Computed properties of Sr2MgGa2As4 (C2/m)

The starting structure is a calculated one from the Alexandria database (agm004560428).

Structure relaxed by r2SCAN in the program VASP. Relaxed separately: PBEsol (VASP) and the machine-learned potential MACE-MPA-0.

Computing times, on virtual CPUs of a shared Intel Xeon server
Method | k-points | One run
r2SCAN (VASP) | 7×5×7 | not given
r2SCAN (GPAW) | 7×5×7 | 11 min on 8 CPUs
PBEsol (VASP) | 7×5×7 | not given
MS-PBEl (VASP) | 7×5×7 | not given
HSE06 (VASP) | 8×6×8 | not given
MACE-MPA-0 | n/a | under 1 s on 1 CPU
One run is the wall time to compute the 9-atom cell from scratch, at fixed geometry with those k-points, plus any analysis of its bands, orbitals and charges, which differs between methods. HSE06 (VASP) takes its exact exchange from every second k-point along each axis.

The density of states is a broadened average over interpolated bands, and can be 20% or more from the value at the Fermi level itself. The k-mesh alone can make changes of about 3% in the density of states, so its trend here is hardly resolved.

data_Sr2MgGa2As4
_symmetry_space_group_name_H-M 'C2/m'
_symmetry_Int_Tables_number 12
_cell_length_a 15.613
_cell_length_b 4.004
_cell_length_c 7.332
_cell_angle_alpha 90
_cell_angle_beta 109.04
_cell_angle_gamma 90
loop_
_atom_site_label
_atom_site_fract_x
_atom_site_fract_y
_atom_site_fract_z
Mg1 0 0 0
Ga1 0.3331 0 0.0115
As1 0.2157 0 0.2037
As2 0.482 0 0.2455
Sr1 0.1219 0 0.543

At 0 K, MACE-MPA-0 finds no imaginary vibration in a supercell of 18 atoms.

Formation energy (eV/atom): r2SCAN gives −0.845, PBEsol gives −0.699, MACE-MPA-0 gives −0.702
Volume per atom (Å³): r2SCAN gives 24.07, PBEsol gives 23.33, MACE-MPA-0 gives 24.32
Bulk modulus (GPa): MACE-MPA-0 gives 42
Density of states at E_F (states/eV per atom): r2SCAN gives 0.08, PBEsol gives 0.19

It has no band gap in r2SCAN.